Crystal record: Ba2SnPbS4 (P21)

This crystal was built from BaSnS2 (P21/c) by replacing 50% of the Sn by Pb in an ordered pattern.

Method
The geometry is from r2SCAN (VASP, 520 eV cutoff) under symmetry constraints. Single-point runs followed with the hybrid HSEsol (VASP).

Computing times, on virtual CPUs of a shared server
Method | k-points | One run
r2SCAN (VASP) | 4×2×4 | not given
r2SCAN (GPAW) | 4×2×4 | 32 min on 8 CPUs
GLLB-SC (GPAW) | 4×2×4 | 7.4 min on 2 CPUs
HSEsol (VASP) | 2×1×2 | not given
One run is the wall time to compute the 16-atom cell from scratch, at fixed geometry with those k-points, plus any analysis of its bands, orbitals and charges, which differs between methods.

The HSEsol k-mesh misses a band edge, which was reached by a step of 0.20 eV along the r2SCAN bands. Spin-orbit coupling is left out of the properties listed below, though the crystal holds Pb. The formation energy's elemental references include the S8 molecule.

Structure
The crystal is monoclinic (P21). Its primitive cell in extended XYZ format, in Å:
16
Lattice="6.1914 0 0.0694 0 12.432 0 -0.6322 0 6.2703" pbc="T T T"
S 2.625 2.092 0.891
S 3.251 8.308 2.313
S 2.73 10.574 5.505
S 2.513 4.358 3.969
S 5.407 4.638 1.555
S 5.183 1.472 4.645
S 0.06 7.688 4.83
S 0.468 10.854 1.65
Pb 2.491 1.644 4.463
Pb 2.752 7.86 5.012
Sn 3.014 10.833 1.789
Sn 2.862 4.617 1.416
Ba 5.665 1.458 1.515
Ba 0.21 7.674 1.689
Ba -0.366 10.8 4.723
Ba 5.609 4.584 4.752

Properties
Property | Method and value
Band gap (eV) | r2SCAN gives 1.83, HSEsol gives 2.11
Formation energy (eV/atom) | r2SCAN gives −1.534
Volume per atom (Å³) | r2SCAN gives 30.20
Harmonic-mean electron mass (m_e) | r2SCAN gives 0.384

In r2SCAN the gap is nearly direct; the valence edge is mainly S p, Sn p and Sn s. GLLB-SC in the program GPAW disagrees on the band gap, giving 2.74 eV. Local-orbital LDA in the program SIESTA disagrees on the volume per atom, giving 27.72 Å³.

Stability
At 0 K, the machine-learned potential PET-OMat-S finds no imaginary vibration in a supercell of 64 atoms.